Relaxed structures: NdBr3

Sheets with different numbers of (010) layers were taken from layered NdBr3, stacked as in the bulk. Each sheet stands free in vacuum, and its atoms and in-plane lattice relaxed.

NdBr3 (Cmcm), spin-polarized, relaxed in rVV10:
{"group": "Cmcm", "cell": {"a": 4.173, "b": 12.587, "c": 9.178}, "sites": [["Br", "4c", 0, 0.4209, 0.25], ["Br", "8f", 0, 0.1427, 0.0645], ["Nd", "4c", 0, 0.2429, 0.75]]}

NdBr3 (Cmcm), spin-polarized, relaxed in r2SCAN+D3(BJ):
{"group": "Cmcm", "cell": {"a": 4.118, "b": 12.697, "c": 9.184}, "sites": [["Br", "4c", 0, 0.4171, 0.25], ["Br", "8f", 0, 0.1456, 0.0666], ["Nd", "4c", 0, 0.2433, 0.75]]}

A sheet of NdBr3 (Cmcm), 1 layer, spin-polarized, relaxed in rVV10:
8
Lattice="4.1348 0 0 0 9.188 0 0 0 17.3012" pbc="T T F"
Br 2.067 6.891 6.47
Br 0 0.606 7.282
Br 0 3.988 7.282
Nd 0 6.891 8.523
Nd 2.067 2.297 8.779
Br 2.067 5.2 10.019
Br 2.067 8.582 10.019
Br 0 2.297 10.831

A sheet of NdBr3 (Cmcm), 1 layer, spin-polarized, relaxed in r2SCAN+D3(BJ):
8
Lattice="4.1049 0 0 0 9.145 0 0 0 17.3012" pbc="T T F"
Br 2.052 6.859 6.499
Br 0 0.607 7.309
Br 0 3.965 7.309
Nd 0 6.859 8.526
Nd 2.052 2.286 8.776
Br 2.052 5.18 9.992
Br 2.052 8.538 9.992
Br 0 2.286 10.802

A sheet of NdBr3 (Cmcm), 2 layers, spin-polarized, relaxed in rVV10:
16
Lattice="4.1506 0 0 0 9.183 0 0 0 23.5959" pbc="T T F"
Br 2.075 6.887 6.466
Br 0 0.606 7.254
Br 0 3.986 7.254
Nd 0 6.887 8.518
Nd 2.075 2.296 8.737
Br 2.075 5.183 9.979
Br 2.075 8.591 9.979
Br 0 2.296 10.8
Br 0 6.887 12.796
Br 2.075 0.592 13.617
Br 2.075 4 13.617
Nd 2.075 6.887 14.858
Nd 0 2.296 15.078
Br 0 5.197 16.341
Br 0 8.577 16.341
Br 2.075 2.296 17.129

A sheet of NdBr3 (Cmcm), 2 layers, spin-polarized, relaxed in r2SCAN+D3(BJ):
16
Lattice="4.1152 0 0 0 9.1313 0 0 0 23.5959" pbc="T T F"
Br 2.058 6.848 6.467
Br 0 0.607 7.257
Br 0 3.959 7.257
Nd 0 6.848 8.493
Nd 2.058 2.283 8.713
Br 2.058 5.161 9.931
Br 2.058 8.536 9.931
Br 0 2.283 10.746
Br 0 6.848 12.85
Br 2.058 0.595 13.665
Br 2.058 3.97 13.665
Nd 2.058 6.848 14.883
Nd 0 2.283 15.103
Br 0 5.172 16.339
Br 0 8.524 16.339
Br 2.058 2.283 17.129
